Relaxed structures: CaLaAgSe3

Films of CaLaAgSe3 were cut with (001) or (010) faces. Each has the bulk's composition, and bare surfaces. Indices refer to the conventional cell of the ordered crystal (P21/m). The in-plane lattice was held at the bulk's, and all atoms relaxed.

CaLaAgSe3 (P21/m), relaxed in HSE06:
{"group": "P2_1/m", "cell": {"a": 8.557, "b": 4.192, "c": 9.264, "beta": 101.11}, "sites": [["Ag", "2e", 0.0899, 0.75, 0.079], ["Ca", "2e", 0.1816, 0.75, 0.7302], ["La", "2e", 0.3285, 0.25, 0.3216], ["Se", "2e", 0.0881, 0.75, 0.3654], ["Se", "2e", 0.2461, 0.25, 0.992], ["Se", "2e", 0.416, 0.25, 0.6569]]}

The (001) surface of CaLaAgSe3 (P21/m), 17.9 Å film, relaxed in HSE06:
24
Lattice="8.5569 0 0 0 4.1923 0 0 0 28.5393" pbc="T T F"
Se 6.647 1.048 6.349
Se 2.41 1.048 6.485
La 4.484 3.144 6.846
Ca 0.323 3.144 7.34
Ag 6.215 1.048 8.937
Se 0.371 1.048 9.672
Se 4.69 3.144 9.768
Ag 7.414 3.144 10.446
Ca 4.747 1.048 12.143
La 0.454 1.048 12.66
Se 2.613 3.144 12.832
Se 6.872 3.144 13.043
Se 4.908 1.048 15.497
Se 0.611 1.048 15.708
La 2.769 3.144 15.879
Ca 7.034 3.144 16.396
Ag 4.367 1.048 18.093
Se 7.09 1.048 18.771
Se 2.853 3.144 18.867
Ag 5.566 3.144 19.602
Ca 2.901 1.048 21.199
La 7.297 1.048 21.693
Se 0.813 3.144 22.055
Se 5.134 3.144 22.191

The (001) surface of CaLaAgSe3 (P21/m), 17.9 Å film, relaxed in PBEsol:
24
Lattice="8.4081 0 0 0 4.1304 0 0 0 28.5393" pbc="T T F"
Se 6.564 1.033 6.457
Se 2.351 1.033 6.612
La 4.411 3.098 6.93
Ca 0.292 3.098 7.45
Ag 6.106 1.033 9.012
Se 0.381 1.033 9.732
Se 4.58 3.098 9.826
Ag 7.279 3.098 10.512
Ca 4.659 1.033 12.143
La 0.422 1.033 12.693
Se 2.566 3.098 12.831
Se 6.704 3.098 13.065
Se 4.872 1.033 15.474
Se 0.601 1.033 15.708
La 2.746 3.098 15.846
Ca 6.917 3.098 16.397
Ag 4.297 1.033 18.027
Se 6.995 1.033 18.713
Se 2.787 3.098 18.808
Ag 5.47 3.098 19.528
Ca 2.875 1.033 21.09
La 7.164 1.033 21.61
Se 0.816 3.098 21.928
Se 5.012 3.098 22.083

The (001) surface of CaLaAgSe3 (P21/m), 17.9 Å film, relaxed in r2SCAN:
24
Lattice="8.56 0 0 0 4.1859 0 0 0 28.5393" pbc="T T F"
Se 6.683 1.046 6.371
Se 2.422 1.046 6.488
La 4.503 3.139 6.839
Ca 0.34 3.139 7.348
Ag 6.22 1.046 8.959
Se 0.391 1.046 9.667
Se 4.676 3.139 9.771
Ag 7.413 3.139 10.426
Ca 4.743 1.046 12.143
La 0.451 1.046 12.656
Se 2.619 3.139 12.833
Se 6.861 3.139 13.027
Se 4.923 1.046 15.512
Se 0.606 1.046 15.706
La 2.774 3.139 15.884
Ca 7.042 3.139 16.396
Ag 4.372 1.046 18.113
Se 7.109 1.046 18.768
Se 2.834 3.139 18.872
Ag 5.565 3.139 19.58
Ca 2.885 1.046 21.192
La 7.282 1.046 21.7
Se 0.803 3.139 22.052
Se 5.102 3.139 22.168

The (010) surface of CaLaAgSe3 (P21/m), 8.3 Å film, relaxed in HSE06:
24
Lattice="9.2634 -0.0124 0 -1.6383 8.3986 0 0 0 19.1953" pbc="T T F"
Se 3.448 5.217 6.075
Se 3.898 0.911 6.162
Se -0.211 2.391 7.034
Ag 0.636 0.049 7.071
Ca 6.4 1.384 7.241
Se -0.474 6.015 7.16
La 5.902 5.703 7.324
La 2.675 2.952 7.691
Ca 2.129 7.083 7.91
Se 5.527 3.448 9.066
Se 4.863 7.647 9.152
Ag 8.475 2.546 9.518
Ag -0.85 5.84 9.678
Se 2.762 0.739 10.043
Se 2.098 4.938 10.129
Ca 5.496 1.303 11.285
La 4.95 5.435 11.505
La 1.723 2.683 11.871
Se 8.099 2.371 12.036
Ca 1.225 7.002 11.954
Ag 6.989 8.338 12.124
Se 7.836 5.995 12.161
Se 3.727 7.475 13.033
Se 4.177 3.169 13.121

The (010) surface of CaLaAgSe3 (P21/m), 8.3 Å film, relaxed in PBEsol:
24
Lattice="9.1407 0.0001 0 -1.6055 8.2534 0 0 0 19.1953" pbc="T T F"
Se 3.574 5.187 6.138
Se 3.602 0.817 6.257
Se -0.243 1.99 7.041
Ag -0.525 8.098 7.121
Ca 6.166 1.348 7.198
Se -0.237 5.578 7.302
La 6.009 5.722 7.401
La 2.482 3.009 7.691
Ca 2.219 6.903 8.062
Se 5.387 3.41 8.99
Se 4.86 7.58 9.212
Ag 8.207 2.637 9.396
Ag -0.671 5.616 9.8
Se 2.675 0.674 9.983
Se 2.148 4.844 10.205
Ca 5.316 1.351 11.134
La 5.054 5.244 11.504
La 1.526 2.532 11.794
Se 7.772 2.676 11.893
Ca 1.369 6.906 11.997
Ag 8.06 0.155 12.074
Se 7.779 6.263 12.154
Se 3.934 7.437 12.938
Se 3.961 3.067 13.057

The (010) surface of CaLaAgSe3 (P21/m), 8.3 Å film, relaxed in r2SCAN:
24
Lattice="9.2707 -0.0285 0 -1.6542 8.3987 0 0 0 19.1953" pbc="T T F"
Se 3.441 5.229 6.094
Se 3.943 0.909 6.169
Se -0.199 2.409 7.041
Ag 0.589 0.056 7.229
Se -0.464 6.042 7.178
Ca 6.434 1.378 7.261
La 5.918 5.704 7.313
La 2.691 2.94 7.695
Ca 2.132 7.092 7.925
Se 5.543 3.441 9.069
Se 4.877 7.647 9.167
Ag 8.473 2.635 9.514
Ag -0.857 5.735 9.681
Se 2.74 0.723 10.028
Se 2.074 4.929 10.126
Ca 5.484 1.278 11.27
La 4.925 5.43 11.5
La 1.699 2.667 11.882
Ca 1.183 6.993 11.935
Se 8.08 2.328 12.017
Ag 7.028 8.314 11.966
Se 7.815 5.961 12.155
Se 3.674 7.461 13.026
Se 4.176 3.141 13.101
